Relaxed structures from a DFT study of Ru on As's site in As2Se3 (P21/c)

They can include metastable forms and reference structures, such as a clean host or a free molecule. Learned potentials proposed many of the starting structures, and made any amorphous part.

A periodic cell (As23RuSe36, charge -1), relaxed in r2SCAN+rVV10:
60
Lattice="0 9.9959 0 0.1042 0 12.0943 12.9675 0 0.0064" pbc="T T T"
As 3.771 6.705 0.254
As 12.451 6.731 0.265
As 8.18 6.751 0.262
Se 0.17 8.838 1.184
Se 4.462 8.796 1.198
Se 8.743 8.879 1.198
Se 6.253 2.092 1.429
Se 10.623 2.184 1.367
Se 1.87 2.1 1.515
Se 6.672 5.947 2.004
Se 2.248 5.965 2.005
Se 10.908 6.055 2.047
As 1.671 8.131 2.939
As 6.004 8.078 2.916
As 10.433 8.294 2.851
As 4.805 3.083 3.15
As 9.256 3.288 3.091
As 0.294 3.049 3.234
Se 4.189 0.946 4.08
Se 12.578 0.897 4.108
Se 8.896 1.059 4.111
Se 4.596 7.026 4.622
Se 0.203 7.199 4.661
Se 9.091 7.575 4.735
Se 6.436 3.759 4.837
Se 10.73 3.723 4.921
Se 1.947 3.794 4.866
As 7.107 1.646 5.715
Ru 10.787 1.373 5.793
As 2.646 1.732 5.825
As 6.011 8.206 6.246
As 1.678 8.317 6.292
As 10.361 8.947 6.376
Se 2.335 6.188 7.22
Se 11.022 6.583 7.164
Se 12.571 2.242 7.29
Se 8.765 2.599 7.259
Se 6.698 6.146 7.255
Se 4.119 2.89 7.426
Se 4.512 9.002 7.997
Se 8.645 9.131 8.099
Se 0.311 9.05 8.151
As 3.885 6.867 8.945
As 8.274 6.898 8.94
As 12.552 6.85 8.956
As 7.167 1.825 9.15
As 2.763 1.915 9.208
As 11.371 1.691 9.258
Se 6.556 4.008 10.043
Se 10.83 3.95 9.998
Se 2.194 4.045 10.179
Se 6.825 7.829 10.699
Se 2.497 7.884 10.691
Se 11.161 7.881 10.71
Se 4.393 1.158 10.846
Se 13.047 1.156 10.946
Se 8.591 1.206 10.96
As 5.025 3.248 11.819
As 9.317 3.346 11.809
As 0.644 3.256 11.912

A periodic cell (As23RuSe36, charge +1), relaxed in r2SCAN+rVV10:
60
Lattice="0 9.9959 0 0.1042 0 12.0943 12.9675 0 0.0064" pbc="T T T"
As 3.831 6.717 0.203
As 8.197 6.808 0.207
As 12.525 6.772 0.234
Se 4.48 8.808 1.175
Se 0.254 8.861 1.199
Se 8.832 8.902 1.181
Se 10.53 2.152 1.398
Se 1.862 2.093 1.472
Se 6.189 2.13 1.459
Se 2.313 5.924 1.942
Se 6.696 5.963 1.935
Se 10.972 6.015 1.972
As 10.468 8.206 2.829
As 1.779 8.064 2.916
As 6.038 8.082 2.877
As 0.339 3.051 3.132
As 9.218 3.265 3.133
As 4.8 3.119 3.207
Se 12.654 0.821 4.085
Se 4.227 0.955 4.111
Se 8.875 1.082 4.274
Se 4.653 7.02 4.593
Se 0.297 7.123 4.617
Se 9.099 7.416 4.669
Se 10.773 3.641 4.932
Se 1.827 3.683 4.919
Se 6.462 3.824 4.86
Ru 10.977 1.274 5.588
As 2.692 1.644 5.863
As 7.038 1.771 5.888
As 1.784 8.22 6.246
As 6.029 8.242 6.216
As 10.413 8.706 6.307
Se 11.098 6.505 7.136
Se 2.425 6.122 7.207
Se 6.767 6.196 7.22
Se 12.264 2.41 7.304
Se 4.089 2.884 7.44
Se 8.494 2.82 7.528
Se 4.522 9.014 7.962
Se 8.78 9.17 8.03
Se 0.417 9.027 8.088
As 3.953 6.873 8.933
As 8.305 6.964 8.917
As 12.637 6.894 8.95
As 2.687 1.935 9.216
As 6.935 1.923 9.248
As 11.209 1.606 9.347
Se 10.738 3.88 10.061
Se 2.089 4.071 10.154
Se 6.374 4.088 10.154
Se 6.871 7.936 10.65
Se 2.537 7.891 10.653
Se 11.224 7.913 10.674
Se 12.986 1.111 10.918
Se 4.251 1.185 10.91
Se 8.428 1.207 11.003
As 0.568 3.24 11.87
As 4.871 3.285 11.909
As 9.204 3.32 11.86

A periodic cell (As23RuSe36, charge +1, atomic moments summing to 1.6 μB), relaxed in r2SCAN+rVV10:
60
Lattice="0 9.9959 0 0.1042 0 12.0943 12.9675 0 0.0064" pbc="T T T"
As 3.858 6.718 0.187
As 8.209 6.811 0.195
As 12.533 6.775 0.187
Se 4.505 8.801 1.174
Se 0.245 8.851 1.177
Se 8.835 8.885 1.21
Se 10.51 2.16 1.384
Se 6.162 2.028 1.474
Se 1.846 2.061 1.473
Se 2.337 5.926 1.925
Se 6.702 5.966 1.92
Se 10.982 6.01 1.908
As 1.783 8.071 2.881
As 6.059 8.078 2.887
As 10.444 8.152 2.868
As 9.134 3.216 3.058
As 0.406 3.008 3.179
As 4.769 3.039 3.205
Se 4.165 0.914 4.175
Se 12.564 0.942 4.269
Se 8.965 1.101 4.371
Se 4.674 7.026 4.601
Se 0.325 7.101 4.596
Se 9.067 7.165 4.627
Se 10.775 3.874 4.753
Se 1.911 3.777 4.88
Se 6.406 3.773 4.861
Ru 10.981 1.795 5.793
As 2.63 1.714 5.891
As 7.083 1.744 5.888
As 1.775 8.238 6.223
As 6.068 8.243 6.213
As 10.48 8.304 6.274
Se 2.412 6.152 7.215
Se 6.78 6.19 7.221
Se 11.135 6.191 7.21
Se 12.5 2.813 7.41
Se 4.048 2.905 7.481
Se 8.492 2.885 7.517
Se 4.553 9.029 7.947
Se 0.316 9.04 8.006
Se 8.924 9.075 7.986
As 3.975 6.893 8.913
As 8.307 6.942 8.936
As 12.681 6.895 8.954
As 11.258 1.806 9.224
As 2.649 1.928 9.231
As 6.974 1.895 9.243
Se 10.665 3.993 10.089
Se 6.359 4.048 10.172
Se 2.09 4.06 10.212
Se 2.569 7.907 10.638
Se 6.879 7.944 10.642
Se 11.239 7.931 10.639
Se 4.24 1.143 10.887
Se 12.878 1.153 10.916
Se 8.464 1.161 10.975
As 9.156 3.298 11.844
As 0.539 3.246 11.893
As 4.873 3.222 11.922

A periodic cell (As23RuSe36, charge +3), relaxed in r2SCAN+rVV10:
60
Lattice="0 9.9959 0 0.1042 0 12.0943 12.9675 0 0.0064" pbc="T T T"
As 3.756 6.795 0.142
As 12.504 6.825 0.136
As 8.135 6.824 0.156
Se 4.419 8.811 1.24
Se 8.807 8.824 1.285
Se 12.973 8.87 1.275
Se 10.475 2.096 1.395
Se 1.934 2.024 1.487
Se 6.372 2.04 1.592
Se 6.584 5.9 1.817
Se 10.903 5.859 1.758
Se 2.214 5.961 1.842
As 8.942 3.03 2.936
As 10.407 7.937 2.852
As 5.969 7.968 2.898
As 1.642 8.059 2.884
As 0.541 3.072 3.212
As 4.85 3.036 3.286
Se 4.287 0.871 4.195
Se 12.348 1.21 4.188
Se 8.99 1.073 4.413
Se 10.708 4.423 4.613
Se 9.012 6.823 4.618
Se 4.587 6.932 4.61
Se 0.29 6.951 4.584
Se 2.096 3.742 4.921
Se 6.464 3.773 4.934
Ru 10.717 2.447 5.65
As 2.743 1.646 5.9
As 7.113 1.724 5.974
As 6.027 8.119 6.195
As 10.46 8.098 6.235
As 1.666 8.172 6.196
Se 12.404 2.586 7.296
Se 8.803 2.81 7.317
Se 11.005 6.023 7.308
Se 2.334 6.149 7.286
Se 6.679 6.117 7.321
Se 4.153 2.898 7.49
Se 0.081 9.002 7.861
Se 8.916 9.022 7.872
Se 4.512 9.065 7.875
As 12.627 6.9 8.949
As 3.89 6.987 8.942
As 8.26 6.958 8.943
As 2.888 1.89 9.278
As 11.217 1.9 9.326
As 6.877 1.884 9.405
Se 6.502 4.126 10.248
Se 10.772 4.102 10.183
Se 2.329 3.995 10.289
Se 11.169 7.947 10.607
Se 6.849 8.027 10.631
Se 2.488 8.052 10.637
Se 4.729 1.169 10.824
Se 12.942 1.191 10.879
Se 8.537 1.202 11.001
As 9.174 3.378 11.846
As 0.672 3.226 11.92
As 5.068 3.284 12.034

A periodic cell (As23RuSe36, charge +3, atomic moments summing to 1.6 μB), relaxed in r2SCAN+rVV10:
60
Lattice="0 9.9959 0 0.1042 0 12.0943 12.9675 0 0.0064" pbc="T T T"
As 3.742 6.753 0.139
As 8.138 6.809 0.146
As 12.498 6.836 0.115
Se 4.422 8.788 1.196
Se 0.039 8.872 1.249
Se 8.801 8.828 1.254
Se 10.5 2.119 1.375
Se 1.882 2.015 1.527
Se 6.277 2.003 1.579
Se 10.91 5.874 1.745
Se 2.2 5.935 1.843
Se 6.608 5.9 1.827
As 10.381 7.945 2.848
As 5.974 7.983 2.875
As 1.667 8.05 2.866
As 9.107 3.211 2.998
As 0.472 2.979 3.262
As 4.843 3.017 3.311
Se 4.195 0.881 4.233
Se 9.051 1.132 4.328
Se 12.442 1.057 4.364
Se 10.884 4.186 4.507
Se 9.001 6.846 4.591
Se 4.596 6.942 4.588
Se 0.291 7.006 4.586
Se 2.007 3.797 4.914
Se 6.484 3.73 4.953
Ru 10.873 2.272 5.781
As 2.669 1.726 5.923
As 7.219 1.666 5.922
As 6.039 8.125 6.18
As 10.426 8.109 6.177
As 1.691 8.211 6.193
Se 8.9 2.727 7.298
Se 6.683 6.108 7.291
Se 11.033 6.075 7.281
Se 2.342 6.174 7.267
Se 12.445 2.952 7.433
Se 4.096 2.955 7.495
Se 8.895 9 7.855
Se 0.134 9.052 7.872
Se 4.53 9.065 7.872
As 8.261 6.928 8.927
As 12.612 6.947 8.925
As 3.906 6.981 8.932
As 2.818 1.934 9.265
As 11.255 1.897 9.331
As 6.809 1.924 9.393
Se 10.701 4.073 10.203
Se 2.26 4.02 10.312
Se 6.459 4.141 10.298
Se 2.491 8.021 10.628
Se 6.845 7.99 10.613
Se 11.156 7.976 10.599
Se 4.701 1.163 10.752
Se 12.94 1.186 10.902
Se 8.471 1.152 10.957
As 9.129 3.296 11.867
As 0.628 3.237 11.955
As 5.016 3.246 12.063

A periodic cell (As23RuSe36, charge -3), relaxed in r2SCAN+rVV10:
60
Lattice="0 9.9959 0 0.1042 0 12.0943 12.9675 0 0.0064" pbc="T T T"
As 3.679 6.661 0.224
As 8.011 6.786 0.189
As 12.372 6.723 0.253
Se 4.311 8.746 1.23
Se 0.115 8.803 1.202
Se 8.596 8.891 1.195
Se 10.636 2.182 1.381
Se 1.94 1.927 1.547
Se 6.43 2.055 1.491
Se 6.527 5.854 1.911
Se 2.142 5.896 1.97
Se 10.788 6.068 2.015
As 10.306 8.309 2.821
As 5.836 7.945 2.929
As 1.593 8.05 2.967
As 4.914 3.058 3.105
As 9.278 3.326 3.096
As 0.455 2.915 3.287
Se 8.862 1.109 4.133
Se 12.61 0.812 4.164
Se 4.579 0.72 4.441
Se 4.441 6.918 4.623
Se 0.116 7.122 4.68
Se 8.98 7.654 4.728
Se 6.441 3.848 4.769
Se 2.181 3.603 4.854
Se 10.802 3.739 4.883
Ru 10.781 1.4 5.807
As 7.083 1.708 5.766
As 2.898 1.571 5.948
As 5.826 8.309 6.163
As 1.64 8.246 6.273
As 10.196 9.06 6.411
Se 8.886 2.722 7.22
Se 2.264 6.11 7.239
Se 10.875 6.666 7.167
Se 12.627 2.231 7.263
Se 6.506 6.08 7.308
Se 4.252 2.947 7.492
Se 4.345 9.005 7.914
Se 8.327 9.212 7.929
Se 0.285 9.032 8.123
As 3.846 6.797 8.932
As 8.053 6.88 8.886
As 12.449 6.859 8.923
As 7.289 1.974 9.064
As 11.449 1.717 9.244
As 2.941 1.97 9.303
Se 6.709 4.149 10.024
Se 10.956 3.962 10.051
Se 2.3 4.069 10.299
Se 2.417 7.841 10.669
Se 6.657 7.874 10.668
Se 11.094 7.886 10.698
Se 0.175 1.11 10.901
Se 4.579 1.231 10.906
Se 8.669 1.229 10.88
As 9.358 3.339 11.8
As 0.737 3.155 11.977
As 5.269 3.297 11.959

A periodic cell (As23RuSe36, atomic moments summing to 0.9 μB), relaxed in r2SCAN+rVV10:
60
Lattice="0 9.9959 0 0.1042 0 12.0943 12.9675 0 0.0064" pbc="T T T"
As 3.841 6.697 0.212
As 12.511 6.743 0.241
As 8.218 6.767 0.227
Se 0.257 8.832 1.179
Se 4.505 8.791 1.173
Se 8.824 8.886 1.166
Se 10.549 2.174 1.394
Se 1.814 2.088 1.525
Se 6.198 2.089 1.452
Se 2.317 5.936 1.957
Se 6.723 5.949 1.969
Se 10.965 6.032 2.007
As 10.485 8.254 2.822
As 1.768 8.086 2.917
As 6.053 8.076 2.885
As 9.188 3.284 3.116
As 0.282 3.067 3.206
As 4.775 3.083 3.179
Se 4.163 0.946 4.117
Se 12.545 0.885 4.139
Se 8.817 1.057 4.152
Se 4.656 7.014 4.593
Se 0.286 7.167 4.629
Se 9.116 7.513 4.687
Se 10.681 3.709 4.936
Se 1.865 3.764 4.891
Se 6.399 3.78 4.864
Ru 10.833 1.361 5.711
As 7.062 1.694 5.797
As 2.619 1.711 5.855
As 6.046 8.209 6.222
As 1.776 8.256 6.263
As 10.375 8.849 6.347
Se 11.077 6.592 7.124
Se 2.417 6.14 7.204
Se 6.756 6.153 7.229
Se 12.428 2.4 7.323
Se 8.616 2.695 7.402
Se 4.059 2.883 7.45
Se 4.55 9.001 7.973
Se 0.409 9.045 8.107
Se 8.706 9.145 8.074
As 3.953 6.862 8.928
As 8.307 6.916 8.922
As 12.62 6.89 8.934
As 2.679 1.925 9.233
As 7.027 1.861 9.203
As 11.289 1.647 9.285
Se 10.751 3.899 10.03
Se 6.443 4.037 10.097
Se 2.114 4.061 10.19
Se 2.55 7.874 10.663
Se 6.867 7.864 10.669
Se 11.224 7.899 10.678
Se 12.989 1.119 10.945
Se 4.287 1.162 10.888
Se 8.482 1.2 10.984
As 9.235 3.326 11.84
As 0.571 3.234 11.903
As 4.932 3.251 11.87

A periodic cell (As23RuSe36, charge +2, atomic moments summing to 0.8 μB), relaxed in r2SCAN+rVV10:
60
Lattice="0 9.9959 0 0.1042 0 12.0943 12.9675 0 0.0064" pbc="T T T"
As 4.912 3.282 0.001
As 3.711 6.811 0.147
As 12.439 6.853 0.117
As 8.086 6.811 0.179
Se 4.366 8.839 1.227
Se 10.631 2.124 1.288
Se 8.732 8.828 1.278
Se 0.013 8.877 1.259
Se 1.942 2.074 1.504
Se 6.277 2.036 1.588
Se 6.529 5.907 1.846
Se 10.874 5.894 1.761
Se 2.178 5.957 1.849
As 10.303 7.945 2.893
As 5.921 7.997 2.885
As 1.622 8.056 2.885
As 9.346 3.279 2.955
As 0.482 2.801 3.341
As 4.894 3.053 3.337
Se 4.203 0.912 4.231
Se 9.205 1.15 4.245
Se 12.585 0.857 4.459
Se 11.155 3.995 4.497
Se 8.911 6.848 4.593
Se 4.55 6.936 4.6
Se 0.251 7.003 4.6
Se 1.98 3.806 4.918
Se 6.583 3.688 4.952
As 7.326 1.584 5.802
Ru 10.981 2.139 5.849
As 2.707 1.751 5.944
As 5.997 8.122 6.185
As 10.316 8.103 6.18
As 1.636 8.232 6.198
Se 8.976 2.597 7.26
Se 6.579 6.1 7.319
Se 10.971 6.067 7.262
Se 2.299 6.202 7.282
Se 4.141 3.012 7.484
Se 12.577 2.99 7.461
Se 8.803 8.957 7.888
Se 0.067 9.056 7.874
Se 4.484 9.097 7.867
As 8.184 6.888 8.948
As 12.528 6.947 8.927
As 3.856 7.028 8.946
As 11.402 1.854 9.275
As 2.829 2.024 9.251
As 6.789 1.932 9.415
Se 10.736 4.019 10.119
Se 2.299 4.099 10.321
Se 6.481 4.157 10.324
Se 6.799 7.984 10.638
Se 11.104 8.001 10.612
Se 2.442 8.077 10.644
Se 4.676 1.211 10.768
Se 8.461 1.149 10.946
Se 13.053 1.201 10.927
As 9.21 3.272 11.833
As 0.649 3.281 11.941

A periodic cell (As23RuSe36, charge +2, atomic moments summing to 2.4 μB), relaxed in r2SCAN+rVV10:
60
Lattice="0 9.9959 0 0.1042 0 12.0943 12.9675 0 0.0064" pbc="T T T"
As 3.688 6.787 0.144
As 12.412 6.793 0.148
As 8.086 6.799 0.183
Se 0.014 8.839 1.234
Se 4.366 8.811 1.214
Se 10.614 2.101 1.343
Se 8.716 8.835 1.262
Se 2.027 2.031 1.461
Se 6.294 2.041 1.556
Se 10.841 5.903 1.818
Se 2.181 5.941 1.868
Se 6.528 5.909 1.86
As 1.6 8.05 2.888
As 5.913 8.001 2.893
As 10.281 7.986 2.9
As 9.292 3.179 3.033
As 0.556 3.023 3.171
As 4.926 3.058 3.326
Se 4.242 0.907 4.199
Se 9.17 1.035 4.286
Se 12.643 1.032 4.283
Se 10.973 4.073 4.586
Se 0.218 7.001 4.602
Se 4.534 6.964 4.616
Se 8.871 6.958 4.613
Se 2.034 3.813 4.892
Se 6.615 3.678 4.951
Ru 11.008 2.067 5.781
As 7.332 1.589 5.874
As 2.707 1.732 5.882
As 10.32 8.112 6.221
As 1.603 8.222 6.207
As 5.968 8.164 6.202
Se 8.975 2.649 7.28
Se 6.564 6.13 7.303
Se 10.963 6.063 7.292
Se 2.3 6.196 7.274
Se 12.558 2.787 7.447
Se 4.154 2.965 7.439
Se 8.816 8.983 7.937
Se 13.021 9.04 7.912
Se 4.444 9.114 7.886
As 8.168 6.892 8.946
As 3.846 7.024 8.944
As 12.527 6.924 8.951
As 2.867 1.969 9.215
As 11.308 1.866 9.364
As 6.877 1.968 9.383
Se 10.745 4.062 10.183
Se 2.323 4.059 10.256
Se 6.525 4.177 10.305
Se 6.79 7.977 10.65
Se 11.087 7.958 10.635
Se 2.426 8.058 10.644
Se 4.724 1.219 10.727
Se 13.043 1.215 10.908
Se 8.505 1.174 10.965
As 0.739 3.268 11.943
As 9.205 3.299 11.89
As 5.031 3.284 12.057

A periodic cell (As23RuSe36, charge -1), relaxed in r2SCAN+rVV10:
60
Lattice="0 9.9959 0 0.1042 0 12.0943 12.9675 0 0.0064" pbc="T T T"
As 8.095 6.75 0.146
As 12.412 6.742 0.143
As 3.695 6.718 0.153
Se 0.027 8.855 1.1
Se 4.375 8.78 1.175
Se 8.747 8.819 1.154
Se 1.804 1.942 1.3
Se 6.348 1.926 1.464
Se 10.685 2.015 1.502
Se 6.576 5.915 1.863
Se 10.887 5.929 1.882
Se 2.136 5.965 1.857
As 5.945 8.024 2.849
As 1.564 8.131 2.834
As 10.327 8.074 2.843
As 0.511 2.869 3.158
As 4.978 2.913 3.262
As 9.28 3.001 3.253
Se 0.058 0.785 4.212
Se 8.685 0.867 4.235
Se 4.37 0.816 4.27
Se 0.208 7.037 4.554
Se 4.576 6.979 4.582
Se 8.931 7.052 4.579
Se 2.213 3.746 4.707
Se 6.532 3.749 4.925
Se 10.797 3.736 4.963
As 2.724 1.74 5.877
As 7.274 1.713 5.988
As 11.538 1.786 6.215
As 1.631 8.222 6.169
As 5.979 8.187 6.194
As 10.343 8.248 6.192
Se 2.272 6.138 7.186
Se 10.97 6.179 7.222
Se 6.675 6.15 7.252
Se 4.14 2.922 7.51
Se 12.879 3.057 7.613
Se 8.731 3.01 7.662
Se 4.46 9.004 7.912
Se 0.177 9.057 7.933
Se 8.795 9.085 7.899
As 3.823 6.882 8.884
As 12.522 6.924 8.919
As 8.235 6.958 8.918
Ru 10.925 2.132 9.001
As 2.717 1.962 9.247
As 7.164 2 9.271
Se 2.186 4.069 10.269
Se 6.584 4.056 10.336
Se 10.755 4.203 10.261
Se 9.16 1.34 10.596
Se 12.559 1.341 10.643
Se 2.443 7.943 10.601
Se 11.108 7.946 10.617
Se 6.798 7.959 10.627
Se 4.369 1.147 10.874
As 0.488 3.233 11.842
As 4.996 3.147 11.997
As 9.395 3.329 12.038

A periodic cell (As23RuSe36, charge +1), relaxed in r2SCAN+rVV10:
60
Lattice="0 9.9959 0 0.1042 0 12.0943 12.9675 0 0.0064" pbc="T T T"
As 8.079 6.736 0.131
As 3.752 6.789 0.132
As 12.459 6.749 0.154
Se 0.069 8.845 1.139
Se 8.761 8.792 1.145
Se 4.422 8.839 1.167
Se 1.886 2.048 1.446
Se 6.212 1.975 1.461
Se 10.652 1.992 1.535
Se 6.539 5.921 1.842
Se 10.95 5.905 1.882
Se 2.229 6 1.871
As 10.318 8.024 2.843
As 1.657 8.132 2.846
As 5.974 8.036 2.851
As 0.506 3.047 3.199
As 4.847 3.012 3.222
As 9.148 2.963 3.221
Se 8.523 0.824 4.167
Se 12.952 0.899 4.183
Se 4.258 0.911 4.266
Se 4.566 7.019 4.57
Se 8.932 6.975 4.568
Se 0.268 7.07 4.562
Se 2.119 3.844 4.832
Se 6.474 3.779 4.853
Se 10.638 3.695 4.968
As 11.388 1.603 5.912
As 7.08 1.703 5.905
As 2.689 1.804 5.921
As 5.98 8.208 6.187
As 10.347 8.176 6.168
As 1.663 8.258 6.192
Se 10.999 6.138 7.232
Se 2.309 6.196 7.223
Se 6.659 6.158 7.232
Se 8.57 2.905 7.51
Se 4.095 2.979 7.564
Se 12.611 2.96 7.55
Se 0.125 9.089 7.92
Se 4.495 9.076 7.91
Se 8.823 9.056 7.876
As 8.221 6.949 8.9
As 12.545 6.949 8.914
As 3.87 6.968 8.906
As 7.248 1.866 9.258
Ru 11.27 1.987 9.276
As 2.599 2.124 9.279
Se 6.624 3.945 10.274
Se 2.043 4.223 10.316
Se 10.989 4.09 10.361
Se 9.265 1.259 10.603
Se 11.115 7.906 10.638
Se 2.462 8.009 10.608
Se 6.818 7.977 10.617
Se 12.894 1.275 10.676
Se 4.145 1.222 10.904
As 4.977 3.227 11.942
As 0.555 3.331 12.017
As 9.433 3.274 12.03

A periodic cell (As23RuSe36, charge +1, atomic moments summing to 1.6 μB), relaxed in r2SCAN+rVV10:
60
Lattice="0 9.9959 0 0.1042 0 12.0943 12.9675 0 0.0064" pbc="T T T"
As 8.079 6.745 0.141
As 3.744 6.785 0.137
As 12.464 6.787 0.155
Se 0.071 8.879 1.144
Se 4.422 8.825 1.183
Se 8.753 8.79 1.169
Se 6.29 1.974 1.446
Se 1.842 2.07 1.41
Se 10.648 2.019 1.547
Se 6.554 5.91 1.853
Se 10.933 5.916 1.859
Se 2.214 5.977 1.859
As 1.647 8.11 2.838
As 5.971 8.02 2.861
As 10.326 8.027 2.853
As 4.926 2.998 3.223
As 9.15 3.003 3.249
As 0.519 3.063 3.214
Se 8.573 0.844 4.186
Se 12.942 0.915 4.179
Se 4.333 0.895 4.252
Se 4.571 6.996 4.579
Se 8.938 6.979 4.576
Se 0.27 7.055 4.563
Se 2.187 3.823 4.809
Se 6.506 3.771 4.891
Se 10.671 3.745 4.955
As 7.135 1.688 5.927
As 11.4 1.664 5.918
As 2.75 1.777 5.908
As 5.989 8.196 6.182
As 10.359 8.174 6.177
As 1.666 8.25 6.188
Se 11.025 6.141 7.246
Se 2.311 6.191 7.223
Se 6.645 6.157 7.253
Se 12.709 2.888 7.538
Se 8.605 2.944 7.571
Se 4.144 2.961 7.551
Se 8.82 9.047 7.877
Se 0.153 9.092 7.922
Se 4.497 9.062 7.905
As 3.864 6.964 8.911
As 8.21 6.951 8.915
As 12.574 6.962 8.92
Ru 11.077 2.142 9.204
As 7.176 1.92 9.257
As 2.7 1.998 9.262
Se 2.07 4.117 10.244
Se 6.616 4.014 10.274
Se 10.779 4.169 10.343
Se 9.15 1.247 10.632
Se 11.125 7.932 10.63
Se 2.469 8.018 10.616
Se 6.812 7.987 10.626
Se 12.664 1.312 10.723
Se 4.268 1.2 10.925
As 0.537 3.286 11.93
As 5.01 3.228 11.954
As 9.35 3.22 12.089

A periodic cell (As23RuSe36, charge +3), relaxed in r2SCAN+rVV10:
60
Lattice="0 9.9959 0 0.1042 0 12.0943 12.9675 0 0.0064" pbc="T T T"
As 3.739 6.809 0.164
As 8.038 6.76 0.162
As 12.498 6.757 0.175
Se 8.76 8.793 1.179
Se 0.068 8.864 1.193
Se 4.337 8.872 1.228
Se 6.258 2.026 1.433
Se 1.843 2.149 1.388
Se 10.671 2.005 1.522
Se 10.941 5.897 1.855
Se 2.215 5.958 1.877
Se 6.496 5.958 1.869
As 10.311 8.003 2.865
As 1.673 8.079 2.858
As 5.944 8.073 2.883
As 0.41 3.027 3.229
As 9.175 2.982 3.24
As 4.946 3.072 3.217
Se 8.569 0.826 4.155
Se 12.958 0.841 4.164
Se 4.287 0.972 4.227
Se 4.549 7.042 4.598
Se 8.919 6.954 4.593
Se 0.272 7.066 4.594
Se 2.075 3.861 4.774
Se 6.582 3.792 4.866
Se 10.715 3.684 4.958
As 11.417 1.575 5.902
As 7.168 1.7 5.913
As 2.691 1.821 5.874
As 1.71 8.229 6.204
As 5.971 8.245 6.198
As 10.336 8.164 6.18
Se 11.043 6.136 7.271
Se 2.325 6.168 7.251
Se 6.583 6.186 7.28
Se 12.647 2.933 7.514
Se 4.089 2.971 7.53
Se 8.661 2.924 7.557
Se 8.83 9.047 7.888
Se 0.158 9.098 7.906
Se 4.469 9.086 7.925
As 3.872 6.985 8.946
As 8.165 6.967 8.928
As 12.62 6.969 8.926
As 7.226 1.91 9.241
As 2.641 2.044 9.249
Ru 11.176 2.011 9.19
Se 6.639 4.008 10.241
Se 1.969 4.143 10.239
Se 11.01 4.04 10.367
Se 12.746 1.113 10.598
Se 9.206 1.27 10.622
Se 2.447 8.026 10.643
Se 6.788 8.015 10.649
Se 11.135 7.883 10.655
Se 4.217 1.233 10.9
As 0.482 3.152 11.861
As 5.006 3.268 11.907
As 9.406 3.269 12.057

A periodic cell (As23RuSe36, charge -3), relaxed in r2SCAN+rVV10:
60
Lattice="0 9.9959 0 0.1042 0 12.0943 12.9675 0 0.0064" pbc="T T T"
As 12.184 6.765 0.055
As 3.706 6.716 0.169
As 8.209 6.791 0.158
Se 4.354 8.762 1.209
Se 12.964 8.774 1.178
Se 1.935 2.084 1.324
Se 8.57 8.848 1.301
Se 6.346 1.917 1.438
Se 10.8 2.047 1.51
Se 6.536 5.873 1.839
Se 2.156 5.915 1.869
Se 10.764 5.919 1.917
As 1.549 8.034 2.886
As 5.944 7.951 2.874
As 10.199 8.039 2.912
As 0.619 3.042 3.112
As 9.309 3.045 3.169
As 5.008 2.91 3.272
Se 0.137 0.929 4.111
Se 8.72 0.874 4.152
Se 4.353 0.815 4.251
Se 4.542 6.927 4.627
Se 0.151 6.96 4.603
Se 8.789 7.007 4.616
Se 2.3 3.791 4.733
Se 6.587 3.69 4.946
Se 10.795 3.851 4.856
As 2.702 1.736 5.883
As 11.569 1.775 5.907
As 7.363 1.646 5.967
As 5.968 8.128 6.209
As 10.212 8.281 6.196
As 1.326 7.978 6.458
Se 2.536 5.987 7.163
Se 10.976 6.293 7.237
Se 6.619 6.079 7.295
Se 4.182 2.821 7.516
Se 12.817 3.027 7.504
Se 8.946 2.813 7.696
Se 4.498 9.013 7.941
Se 8.651 9.025 7.928
Se 12.294 9.906 7.979
As 12.684 7.59 8.444
As 3.901 6.873 8.906
As 8.229 6.878 8.937
Ru 11.141 1.934 9.082
As 2.674 1.963 9.248
As 7.37 1.849 9.3
Se 2.201 4.122 10.193
Se 10.815 4.143 10.237
Se 6.719 3.938 10.298
Se 2.417 7.876 10.597
Se 9.327 1.19 10.668
Se 6.808 7.895 10.659
Se 12.807 1.344 10.79
Se 10.823 7.936 10.752
Se 4.324 1.136 10.88
As 5.049 3.145 11.934
As 0.568 3.336 11.863
As 9.472 3.268 11.988

A periodic cell (As23RuSe36, charge -2, atomic moments summing to 0.8 μB), relaxed in r2SCAN+rVV10:
60
Lattice="0 9.9959 0 0.1042 0 12.0943 12.9675 0 0.0064" pbc="T T T"
As 12.193 6.741 0.048
As 8.23 6.824 0.129
As 3.727 6.743 0.157
Se 12.966 8.736 1.2
Se 4.369 8.78 1.208
Se 8.584 8.86 1.304
Se 6.304 1.931 1.445
Se 1.956 2.069 1.41
Se 10.771 2.023 1.538
Se 6.544 5.867 1.809
Se 2.191 5.913 1.857
Se 10.753 5.896 1.899
As 5.962 7.938 2.857
As 1.575 8.015 2.893
As 10.213 8.015 2.9
As 4.93 2.965 3.215
As 9.276 3.033 3.176
As 0.61 3.058 3.17
Se 0.101 0.942 4.171
Se 4.316 0.857 4.234
Se 8.645 0.879 4.156
Se 0.174 6.92 4.592
Se 4.543 6.928 4.602
Se 8.802 6.981 4.605
Se 2.27 3.823 4.791
Se 6.515 3.75 4.875
Se 10.748 3.828 4.884
As 7.188 1.68 5.899
As 11.505 1.736 5.914
As 2.742 1.758 5.905
As 5.968 8.134 6.174
As 10.229 8.257 6.154
As 1.365 7.938 6.439
Se 2.568 5.963 7.194
Se 10.994 6.294 7.236
Se 6.613 6.103 7.281
Se 4.225 2.855 7.543
Se 8.69 2.861 7.529
Se 12.72 3.059 7.543
Se 4.498 9.019 7.908
Se 8.672 9.042 7.876
Se 12.363 9.883 7.973
As 12.737 7.567 8.416
As 3.921 6.907 8.924
As 8.23 6.918 8.913
Ru 11.351 1.899 9.243
As 7.37 1.814 9.275
As 2.712 1.987 9.25
Se 2.157 4.124 10.237
Se 6.732 3.907 10.279
Se 10.877 4.109 10.281
Se 9.346 1.155 10.65
Se 2.427 7.909 10.599
Se 6.831 7.942 10.639
Se 12.932 1.276 10.833
Se 10.835 7.913 10.751
Se 4.292 1.149 10.897
As 5.061 3.169 11.925
As 9.47 3.229 11.985
As 0.622 3.332 11.951
